Relaxed structures: RbK2LaCl6

A uniaxial stress strained RbK2LaCl6 along [0001]. Positive strain is tensile. Indices refer to the conventional cell of the ordered crystal (R3). The atoms and the rest of the lattice relaxed, so that the only stress is the imposed one.

RbK2LaCl6 (R3), +1.5% uniaxial strain along [0001], relaxed in r2SCAN (doubtful: two programs disagree under PBEsol):
{"group": "R3", "cell": {"a": 7.801, "c": 20.658}, "sites": [["Cl", "9b", 0.0426, 0.3394, 0.1055], ["Cl", "9b", 0.0618, 0.6726, 0.2619], ["K", "3a", 0, 0, 0.2026], ["K", "3a", 0, 0, 0.7119], ["La", "3a", 0, 0, 0.5073], ["Rb", "3a", 0, 0, 0.9971]]}

RbK2LaCl6 (R3), +1.5% uniaxial strain along [0001], relaxed in PBEsol (doubtful: two programs disagree under PBEsol):
{"group": "R3", "cell": {"a": 7.725, "c": 20.519}, "sites": [["Cl", "9b", 0.0042, 0.7285, 0.4051], ["Cl", "9b", 0.0055, 0.3767, 0.2277], ["K", "3a", 0, 0, 0.2882], ["K", "3a", 0, 0, 0.7968], ["La", "3a", 0, 0, 0.493], ["Rb", "3a", 0, 0, 0.0029]]}

RbK2LaCl6 (R3), +3% uniaxial strain along [0001], relaxed in r2SCAN (doubtful: two programs disagree under PBEsol):
{"group": "R3", "cell": {"a": 7.766, "c": 20.964}, "sites": [["Cl", "9b", 0.0051, 0.7272, 0.4052], ["Cl", "9b", 0.0064, 0.3755, 0.2273], ["K", "3a", 0, 0, 0.2895], ["K", "3a", 0, 0, 0.7982], ["La", "3a", 0, 0, 0.4921], ["Rb", "3a", 0, 0, 0.0017]]}

RbK2LaCl6 (R3), +3% uniaxial strain along [0001], relaxed in PBEsol (doubtful: two programs disagree under PBEsol):
{"group": "R3", "cell": {"a": 7.692, "c": 20.822}, "sites": [["Cl", "9b", 0.0432, 0.3393, 0.1062], ["Cl", "9b", 0.0607, 0.67, 0.2612], ["K", "3a", 0, 0, 0.2024], ["K", "3a", 0, 0, 0.7104], ["La", "3a", 0, 0, 0.5076], ["Rb", "3a", 0, 0, 0.9983]]}

RbK2LaCl6 (R3), +4.5% uniaxial strain along [0001], relaxed in r2SCAN (doubtful: two programs disagree under PBEsol):
{"group": "R3", "cell": {"a": 7.73, "c": 21.269}, "sites": [["Cl", "9b", 0.0042, 0.7259, 0.4057], ["Cl", "9b", 0.0068, 0.3751, 0.2268], ["K", "3a", 0, 0, 0.2908], ["K", "3a", 0, 0, 0.7989], ["La", "3a", 0, 0, 0.4916], ["Rb", "3a", 0, 0, 0.0005]]}

RbK2LaCl6 (R3), +4.5% uniaxial strain along [0001], relaxed in PBEsol (doubtful: two programs disagree under PBEsol):
{"group": "R3", "cell": {"a": 7.658, "c": 21.126}, "sites": [["Cl", "9b", 0.0429, 0.3397, 0.1067], ["Cl", "9b", 0.0594, 0.6691, 0.2608], ["K", "3a", 0, 0, 0.2016], ["K", "3a", 0, 0, 0.7091], ["La", "3a", 0, 0, 0.5082], ["Rb", "3a", 0, 0, 0.9994]]}

RbK2LaCl6 (R3), +4.5% uniaxial strain along [0001], other dimensions held, relaxed in r2SCAN (doubtful: two programs disagree under PBEsol):
{"group": "R3", "cell": {"a": 7.835, "c": 21.269}, "sites": [["Cl", "9b", 0.0446, 0.3418, 0.1068], ["Cl", "9b", 0.0609, 0.6697, 0.2606], ["K", "3a", 0, 0, 0.2018], ["K", "3a", 0, 0, 0.7098], ["La", "3a", 0, 0, 0.5082], ["Rb", "3a", 0, 0, 0.9988]]}

RbK2LaCl6 (R3), +4.5% uniaxial strain along [0001], other dimensions held, relaxed in PBEsol (doubtful: two programs disagree under PBEsol):
{"group": "R3", "cell": {"a": 7.759, "c": 21.126}, "sites": [["Cl", "9b", 0.0457, 0.3415, 0.107], ["Cl", "9b", 0.0611, 0.6683, 0.2604], ["K", "3a", 0, 0, 0.2022], ["K", "3a", 0, 0, 0.7096], ["La", "3a", 0, 0, 0.5081], ["Rb", "3a", 0, 0, 0.9987]]}
